Relaxed structures: NdOI

In NdOI, a fraction x of the I atoms was replaced by Br. Every composition used one cell of 12 atoms with 4 of these sites, and the atoms and the lattice relaxed.

NdOI (P4/nmm), spin-polarized, relaxed in r2SCAN+D3(BJ) (VASP):
{"group": "P4/nmm", "origin": 2, "cell": {"a": 4.066, "c": 9.069}, "sites": [["I", "2c", 0.25, 0.25, 0.3288], ["Nd", "2c", 0.25, 0.25, 0.8742], ["O", "2a", 0.25, 0.75, 0]]}

NdOBr (P4/nmm), spin-polarized, relaxed in rev-vdW-DF2 (VASP):
{"group": "P4/nmm", "origin": 2, "cell": {"a": 4.017, "c": 7.443}, "sites": [["Br", "2c", 0.25, 0.25, 0.3576], ["Nd", "2c", 0.25, 0.25, 0.8434], ["O", "2a", 0.25, 0.75, 0]]}

NdOBr (P4/nmm), spin-polarized, relaxed in r2SCAN+D3(BJ) (VASP) (doubtful: the cells may be in different spin or electronic states, so their differences needn't come from the stated change):
{"group": "P4/nmm", "origin": 2, "cell": {"a": 4.019, "c": 7.503}, "sites": [["Br", "2c", 0.25, 0.25, 0.3556], ["Nd", "2c", 0.25, 0.25, 0.8446], ["O", "2a", 0.25, 0.75, 0]]}
